Relaxed structures: Ca3PbO

In Ca3PbO, one Pb atom in 8 was replaced by Mn or Cd. All runs used one cell of 40 atoms, in which the atoms and the lattice relaxed.

Mn substituting for Pb in Ca3PbO (Pm-3m), 1 in 8, spin-polarized, relaxed in r2SCAN (VASP):
{"group": "Pm-3m", "cell": {"a": 9.704}, "sites": [["Ca", "12i", 0, 0.251, 0.251], ["Ca", "12j", 0.2508, 0.2508, 0.5], ["Mn", "1a", 0, 0, 0], ["O", "8g", 0.2514, 0.2514, 0.2514], ["Pb", "1b", 0.5, 0.5, 0.5], ["Pb", "3c", 0, 0.5, 0.5], ["Pb", "3d", 0, 0, 0.5]]}

Mn substituting for Pb in Ca3PbO (Pm-3m), 1 in 8, spin-polarized, relaxed in PBEsol (Quantum ESPRESSO):
{"group": "Pm-3m", "cell": {"a": 9.604}, "sites": [["Ca", "12i", 0, 0.2501, 0.2501], ["Ca", "12j", 0.2505, 0.2505, 0.5], ["Mn", "1a", 0, 0, 0], ["O", "8g", 0.2511, 0.2511, 0.2511], ["Pb", "1b", 0.5, 0.5, 0.5], ["Pb", "3c", 0, 0.5, 0.5], ["Pb", "3d", 0, 0, 0.5]]}

Cd substituting for Pb in Ca3PbO (Pm-3m), 1 in 8, spin-polarized, relaxed in r2SCAN (VASP):
{"group": "Pm-3m", "cell": {"a": 9.696}, "sites": [["Ca", "12i", 0, 0.2498, 0.2498], ["Ca", "12j", 0.2504, 0.2504, 0.5], ["Cd", "1a", 0, 0, 0], ["O", "8g", 0.2509, 0.2509, 0.2509], ["Pb", "1b", 0.5, 0.5, 0.5], ["Pb", "3c", 0, 0.5, 0.5], ["Pb", "3d", 0, 0, 0.5]]}

Cd substituting for Pb in Ca3PbO (Pm-3m), 1 in 8, spin-polarized, relaxed in PBEsol (Quantum ESPRESSO) (doubtful):
{"group": "Pm-3m", "cell": {"a": 9.597}, "sites": [["Ca", "12i", 0, 0.2499, 0.2499], ["Ca", "12j", 0.2504, 0.2504, 0.5], ["Cd", "1a", 0, 0, 0], ["O", "8g", 0.2508, 0.2508, 0.2508], ["Pb", "1b", 0.5, 0.5, 0.5], ["Pb", "3c", 0, 0.5, 0.5], ["Pb", "3d", 0, 0, 0.5]]}
